Relaxed structures: BaGa3Al

The outermost plane of Al on both faces of a (100) film of BaGa3Al was replaced by Mg, In or Sn. The film has 25 atoms in its cell. They relaxed, at the in-plane lattice that an earlier step gave it.

A (100) film of BaGa3Al, about 11 Å thick, relaxed in PBEsol:
25
Lattice="4.5546 0 0 0 10.6348 0 0 0 22.0883" pbc="T T F"
Al 2.277 1.346 6.438
Ga 0 2.645 6.446
Ba 2.277 5.334 6.417
Ga 0 8.063 6.437
Ga 2.277 9.33 6.478
Ga 2.277 2.65 8.742
Ga 0 4.036 8.717
Al 0 6.651 8.712
Ba 0 0.016 8.794
Ga 2.277 8.02 8.764
Al 2.277 1.348 11.044
Ga 0 2.69 11.044
Ba 2.277 5.323 11.044
Ga 0 7.975 11.044
Ga 2.277 9.348 11.044
Ba 0 0.016 13.295
Ga 2.277 2.65 13.346
Ga 2.277 8.02 13.325
Ga 0 4.036 13.371
Al 0 6.651 13.376
Ga 0 2.645 15.642
Ga 2.277 9.33 15.61
Al 2.277 1.346 15.65
Ba 2.277 5.334 15.672
Ga 0 8.063 15.652

A (100) film of BaGa3Al, about 11 Å thick, with Mg for the outermost Al, relaxed in PBEsol:
25
Lattice="4.5546 0 0 0 10.6348 0 0 0 22.2562" pbc="T T F"
Mg 2.277 1.234 6.227
Ba 2.277 5.407 6.512
Ga 0 7.979 6.493
Ga 2.277 9.159 6.542
Ga 0 2.805 6.659
Ga 2.277 2.633 8.698
Al 0 6.674 8.829
Ba 0 0 8.857
Ga 0 4.082 8.864
Ga 2.277 8.023 8.892
Al 2.277 1.422 11.128
Ga 0 2.718 11.128
Ba 2.277 5.318 11.128
Ga 0 8.001 11.128
Ga 2.277 9.412 11.128
Ba 0 0 13.399
Ga 0 4.082 13.392
Al 0 6.674 13.428
Ga 2.277 8.023 13.364
Ga 2.277 2.633 13.559
Ga 0 2.805 15.597
Ba 2.277 5.407 15.744
Ga 2.277 9.159 15.714
Ga 0 7.979 15.764
Mg 2.277 1.234 16.029

A (100) film of BaGa3Al, about 11 Å thick, with In for the outermost Al, relaxed in PBEsol:
25
Lattice="4.5546 0 0 0 10.6348 0 0 0 22.2562" pbc="T T F"
In 2.277 1.292 6.331
Ga 0 2.794 6.496
Ba 2.277 5.369 6.493
Ga 0 8.006 6.503
Ga 2.277 9.191 6.513
Ga 2.277 2.658 8.81
Ga 0 4.043 8.818
Al 0 6.656 8.809
Ba 0 0.02 8.863
Ga 2.277 8.022 8.878
Al 2.277 1.37 11.128
Ga 0 2.699 11.128
Ba 2.277 5.323 11.128
Ga 0 7.992 11.128
Ga 2.277 9.377 11.128
Ba 0 0.02 13.394
Ga 2.277 2.658 13.446
Ga 0 4.043 13.438
Al 0 6.656 13.447
Ga 2.277 8.022 13.378
Ga 2.277 9.191 15.743
Ga 0 2.794 15.76
Ba 2.277 5.369 15.763
Ga 0 8.006 15.753
In 2.277 1.292 15.925

A (100) film of BaGa3Al, about 11 Å thick, with Sn for the outermost Al, relaxed in PBEsol:
25
Lattice="4.5546 0 0 0 10.6348 0 0 0 22.2562" pbc="T T F"
Sn 2.277 1.312 6.385
Ga 0 2.819 6.421
Ba 2.277 5.352 6.535
Ga 0 8.016 6.554
Ga 2.277 9.198 6.587
Ba 0 0.032 8.848
Ga 2.277 2.677 8.837
Ga 0 4.034 8.809
Al 0 6.634 8.816
Ga 2.277 8.003 8.935
Al 2.277 1.361 11.128
Ga 0 2.693 11.128
Ba 2.277 5.265 11.128
Ga 0 7.994 11.128
Ga 2.277 9.395 11.128
Ga 2.277 8.003 13.321
Ba 0 0.032 13.408
Ga 2.277 2.677 13.419
Ga 0 4.034 13.447
Al 0 6.634 13.441
Ba 2.277 5.352 15.721
Ga 0 8.016 15.703
Ga 2.277 9.198 15.669
Ga 0 2.819 15.835
Sn 2.277 1.312 15.871
